Relaxed structures: In2AlN3

Hydrostatic pressure was applied to In2AlN3. The atoms and the lattice relaxed at each pressure.

In2AlN3 (P3m1), relaxed in PBEsol+D3(BJ) (Quantum ESPRESSO):
{"group": "P3m1", "cell": {"a": 3.346, "c": 8.304}, "sites": [["Al", "1a", 0, 0, 0.3359], ["In", "1b", "1/3", "2/3", 0.0122], ["In", "1c", "2/3", "1/3", 0.6576], ["N", "1a", 0, 0, 0.5592], ["N", "1b", "1/3", "2/3", 0.2725], ["N", "1c", "2/3", "1/3", 0.9125]]}

In2AlN3 (P3m1), relaxed in B1WC (VASP):
{"group": "P3m1", "cell": {"a": 3.359, "c": 8.317}, "sites": [["Al", "1a", 0, 0, 0.3367], ["In", "1b", "1/3", "2/3", 0.0117], ["In", "1c", "2/3", "1/3", 0.6572], ["N", "1a", 0, 0, 0.5594], ["N", "1b", "1/3", "2/3", 0.2722], ["N", "1c", "2/3", "1/3", 0.9127]]}

In2AlN3 (P3m1), relaxed in HSE06 (VASP):
{"group": "P3m1", "cell": {"a": 3.376, "c": 8.353}, "sites": [["Al", "1a", 0, 0, 0.3372], ["In", "1b", "1/3", "2/3", 0.0114], ["In", "1c", "2/3", "1/3", 0.6569], ["N", "1a", 0, 0, 0.5595], ["N", "1b", "1/3", "2/3", 0.2721], ["N", "1c", "2/3", "1/3", 0.9128]]}

In2AlN3 (P3m1), relaxed in vdW-DF-cx (SIESTA):
{"group": "P3m1", "cell": {"a": 3.402, "c": 8.435}, "sites": [["Al", "1a", 0, 0, 0.3361], ["In", "1b", "1/3", "2/3", 0.0122], ["In", "1c", "2/3", "1/3", 0.6572], ["N", "1a", 0, 0, 0.559], ["N", "1b", "1/3", "2/3", 0.2729], ["N", "1c", "2/3", "1/3", 0.9127]]}

In2AlN3 (P3m1), at 5 GPa, relaxed in r2SCAN (VASP):
{"group": "P3m1", "cell": {"a": 3.344, "c": 8.319}, "sites": [["Al", "1a", 0, 0, 0.3366], ["In", "1b", "1/3", "2/3", 0.0127], ["In", "1c", "2/3", "1/3", 0.6574], ["N", "1a", 0, 0, 0.5579], ["N", "1b", "1/3", "2/3", 0.2731], ["N", "1c", "2/3", "1/3", 0.9122]]}

In2AlN3 (P3m1), at 5 GPa, relaxed in PBEsol (VASP):
{"group": "P3m1", "cell": {"a": 3.339, "c": 8.295}, "sites": [["Al", "1a", 0, 0, 0.3358], ["In", "1b", "1/3", "2/3", 0.0127], ["In", "1c", "2/3", "1/3", 0.6576], ["N", "1a", 0, 0, 0.5585], ["N", "1b", "1/3", "2/3", 0.2729], ["N", "1c", "2/3", "1/3", 0.9124]]}

In2AlN3 (P3m1), at 5 GPa, relaxed in PBEsol+D3(BJ) (Quantum ESPRESSO):
{"group": "P3m1", "cell": {"a": 3.311, "c": 8.237}, "sites": [["Al", "1a", 0, 0, 0.3355], ["In", "1b", "1/3", "2/3", 0.013], ["In", "1c", "2/3", "1/3", 0.6579], ["N", "1a", 0, 0, 0.5586], ["N", "1b", "1/3", "2/3", 0.2727], ["N", "1c", "2/3", "1/3", 0.9122]]}

In2AlN3 (P3m1), at 5 GPa, relaxed in B1WC (VASP):
{"group": "P3m1", "cell": {"a": 3.325, "c": 8.251}, "sites": [["Al", "1a", 0, 0, 0.3363], ["In", "1b", "1/3", "2/3", 0.0124], ["In", "1c", "2/3", "1/3", 0.6575], ["N", "1a", 0, 0, 0.5589], ["N", "1b", "1/3", "2/3", 0.2725], ["N", "1c", "2/3", "1/3", 0.9125]]}

In2AlN3 (P3m1), at 5 GPa, relaxed in HSE06 (VASP):
{"group": "P3m1", "cell": {"a": 3.341, "c": 8.284}, "sites": [["Al", "1a", 0, 0, 0.3368], ["In", "1b", "1/3", "2/3", 0.0121], ["In", "1c", "2/3", "1/3", 0.6572], ["N", "1a", 0, 0, 0.559], ["N", "1b", "1/3", "2/3", 0.2724], ["N", "1c", "2/3", "1/3", 0.9125]]}

In2AlN3 (P3m1), at 5 GPa, relaxed in vdW-DF-cx (SIESTA):
{"group": "P3m1", "cell": {"a": 3.362, "c": 8.357}, "sites": [["Al", "1a", 0, 0, 0.3356], ["In", "1b", "1/3", "2/3", 0.013], ["In", "1c", "2/3", "1/3", 0.6575], ["N", "1a", 0, 0, 0.5585], ["N", "1b", "1/3", "2/3", 0.2731], ["N", "1c", "2/3", "1/3", 0.9124]]}

In2AlN3 (P3m1), at 10 GPa, relaxed in r2SCAN (VASP):
{"group": "P3m1", "cell": {"a": 3.312, "c": 8.26}, "sites": [["Al", "1a", 0, 0, 0.3362], ["In", "1b", "1/3", "2/3", 0.0135], ["In", "1c", "2/3", "1/3", 0.6577], ["N", "1a", 0, 0, 0.5574], ["N", "1b", "1/3", "2/3", 0.2733], ["N", "1c", "2/3", "1/3", 0.912]]}

In2AlN3 (P3m1), at 10 GPa, relaxed in PBEsol (VASP):
{"group": "P3m1", "cell": {"a": 3.306, "c": 8.233}, "sites": [["Al", "1a", 0, 0, 0.3354], ["In", "1b", "1/3", "2/3", 0.0134], ["In", "1c", "2/3", "1/3", 0.658], ["N", "1a", 0, 0, 0.558], ["N", "1b", "1/3", "2/3", 0.2731], ["N", "1c", "2/3", "1/3", 0.9122]]}

In2AlN3 (P3m1), at 10 GPa, relaxed in PBEsol+D3(BJ) (Quantum ESPRESSO):
{"group": "P3m1", "cell": {"a": 3.279, "c": 8.181}, "sites": [["Al", "1a", 0, 0, 0.3351], ["In", "1b", "1/3", "2/3", 0.0138], ["In", "1c", "2/3", "1/3", 0.6583], ["N", "1a", 0, 0, 0.558], ["N", "1b", "1/3", "2/3", 0.2729], ["N", "1c", "2/3", "1/3", 0.912]]}

In2AlN3 (P3m1), at 10 GPa, relaxed in B1WC (VASP):
{"group": "P3m1", "cell": {"a": 3.294, "c": 8.194}, "sites": [["Al", "1a", 0, 0, 0.3359], ["In", "1b", "1/3", "2/3", 0.0131], ["In", "1c", "2/3", "1/3", 0.6578], ["N", "1a", 0, 0, 0.5583], ["N", "1b", "1/3", "2/3", 0.2727], ["N", "1c", "2/3", "1/3", 0.9123]]}

In2AlN3 (P3m1), at 10 GPa, relaxed in HSE06 (VASP):
{"group": "P3m1", "cell": {"a": 3.309, "c": 8.224}, "sites": [["Al", "1a", 0, 0, 0.3363], ["In", "1b", "1/3", "2/3", 0.0128], ["In", "1c", "2/3", "1/3", 0.6575], ["N", "1a", 0, 0, 0.5585], ["N", "1b", "1/3", "2/3", 0.2726], ["N", "1c", "2/3", "1/3", 0.9123]]}

In2AlN3 (P3m1), at 10 GPa, relaxed in vdW-DF-cx (SIESTA):
{"group": "P3m1", "cell": {"a": 3.327, "c": 8.294}, "sites": [["Al", "1a", 0, 0, 0.3351], ["In", "1b", "1/3", "2/3", 0.0138], ["In", "1c", "2/3", "1/3", 0.6578], ["N", "1a", 0, 0, 0.5578], ["N", "1b", "1/3", "2/3", 0.2734], ["N", "1c", "2/3", "1/3", 0.912]]}

In2AlN3 (P3m1), at 15 GPa, relaxed in r2SCAN (VASP):
{"group": "P3m1", "cell": {"a": 3.282, "c": 8.209}, "sites": [["Al", "1a", 0, 0, 0.3358], ["In", "1b", "1/3", "2/3", 0.0142], ["In", "1c", "2/3", "1/3", 0.658], ["N", "1a", 0, 0, 0.5568], ["N", "1b", "1/3", "2/3", 0.2734], ["N", "1c", "2/3", "1/3", 0.9117]]}

In2AlN3 (P3m1), at 15 GPa, relaxed in PBEsol (VASP):
{"group": "P3m1", "cell": {"a": 3.276, "c": 8.18}, "sites": [["Al", "1a", 0, 0, 0.335], ["In", "1b", "1/3", "2/3", 0.0142], ["In", "1c", "2/3", "1/3", 0.6583], ["N", "1a", 0, 0, 0.5574], ["N", "1b", "1/3", "2/3", 0.2733], ["N", "1c", "2/3", "1/3", 0.9119]]}

In2AlN3 (P3m1), at 15 GPa, relaxed in PBEsol+D3(BJ) (Quantum ESPRESSO):
{"group": "P3m1", "cell": {"a": 3.25, "c": 8.132}, "sites": [["Al", "1a", 0, 0, 0.3348], ["In", "1b", "1/3", "2/3", 0.0145], ["In", "1c", "2/3", "1/3", 0.6586], ["N", "1a", 0, 0, 0.5574], ["N", "1b", "1/3", "2/3", 0.2731], ["N", "1c", "2/3", "1/3", 0.9117]]}

In2AlN3 (P3m1), at 15 GPa, relaxed in B1WC (VASP):
{"group": "P3m1", "cell": {"a": 3.265, "c": 8.144}, "sites": [["Al", "1a", 0, 0, 0.3355], ["In", "1b", "1/3", "2/3", 0.0138], ["In", "1c", "2/3", "1/3", 0.6581], ["N", "1a", 0, 0, 0.5578], ["N", "1b", "1/3", "2/3", 0.2729], ["N", "1c", "2/3", "1/3", 0.912]]}

In2AlN3 (P3m1), at 15 GPa, relaxed in HSE06 (VASP):
{"group": "P3m1", "cell": {"a": 3.28, "c": 8.173}, "sites": [["Al", "1a", 0, 0, 0.336], ["In", "1b", "1/3", "2/3", 0.0135], ["In", "1c", "2/3", "1/3", 0.6578], ["N", "1a", 0, 0, 0.558], ["N", "1b", "1/3", "2/3", 0.2727], ["N", "1c", "2/3", "1/3", 0.9121]]}

In2AlN3 (P3m1), at 15 GPa, relaxed in vdW-DF-cx (SIESTA):
{"group": "P3m1", "cell": {"a": 3.295, "c": 8.238}, "sites": [["Al", "1a", 0, 0, 0.3348], ["In", "1b", "1/3", "2/3", 0.0147], ["In", "1c", "2/3", "1/3", 0.6581], ["N", "1a", 0, 0, 0.5571], ["N", "1b", "1/3", "2/3", 0.2736], ["N", "1c", "2/3", "1/3", 0.9118]]}
